Tetragonal ScTiCuGa from first principles

This crystal was derived from ScTiIrGa (P4mm) by replacing Ir by Cu.

Our DFT code relaxed the cell in r2SCAN, with our DFT code's soft PAW datasets, plane waves to 500 eV, Gaussian smearing of 0.1 eV. A copy was also relaxed with the hybrid HSE06 (our DFT code).

Computing times, on virtual CPUs of a shared AMD EPYC server
Method | k-points | One run
r2SCAN (our DFT code) | 12×12×5 | 50 s on 1 CPU
OFR2 (VASP) | 12×12×5 | not given
LAK (VASP) | 12×12×5 | not given
HSE06 (our DFT code) | 10×10×4 | 1.7 min on 2 CPUs
HSE12 (our DFT code) | 10×10×4 | 78 s on 2 CPUs
One run is the wall time to compute the 4-atom cell from scratch, at fixed geometry with those k-points, plus any analysis of its bands, orbitals and charges, which differs between methods.

The plasma energy is the unscreened one, from the bands' slopes on the Fermi surface, which was sampled on a fine grid of its own, and not on the k-mesh. It is not the plasmon's energy, which is shifted by transitions between bands. Among metals that have been measured, Drude fits to optical data mostly come within 10% of such values for simple and noble metals. They are up to about 40% lower for transition metals and their compounds, and lower still for strongly correlated ones. The mean over directions is a root mean square. The product ρλ of resistivity and mean free path follows from the Fermi surface alone, which was sampled on a fine grid of its own, and not on the k-mesh. It assumes one mean free path λ for all electrons, and gives neither ρ nor λ by itself. The smaller it is, the less resistivity a thin film's or wire's surfaces add. As a guide to real films it is rough: among metals that have been measured, fits to resistivity against thickness match it for some, and are larger for most, at times tenfold. The mean over directions is a harmonic one, and can be far from the value in any one direction: here the values in the basal plane and along c differ by a factor of up to 2.0. HSE06 tends to make a metal's bands too wide and its moments too large, so a GGA is often nearer to measurement.

The crystal is tetragonal (P4mm). Its primitive cell in extended XYZ format, in Å:
4
Lattice="3.1353 0 0 0 3.1353 0 0 0 6.6279" pbc="T T T"
Sc 0 0 0.013
Ti 0 0 3.169
Ga 1.568 1.568 4.799
Cu 1.568 1.568 1.766

Method | Formation energy (eV/atom) | Volume per atom (Å³) | Drude plasma energy (mean over directions), in eV | Resistivity times mean free path, ρλ (mean over directions), in 10⁻¹⁶ Ω m²
r2SCAN | −0.366 | 16.29 | 2.84 | 15.7
HSE06 | −0.339 | 16.46 | n/a | n/a

It has no band gap in r2SCAN, and the states at the Fermi level are mainly Ti d and Sc d. It has none in HSE06 or HSE12 either.

At 0 K, PBEsol in our DFT code finds an imaginary vibration in a supercell of 128 atoms, which may only come from too few k-points, though HSE06 finds no imaginary vibration at the zone centre.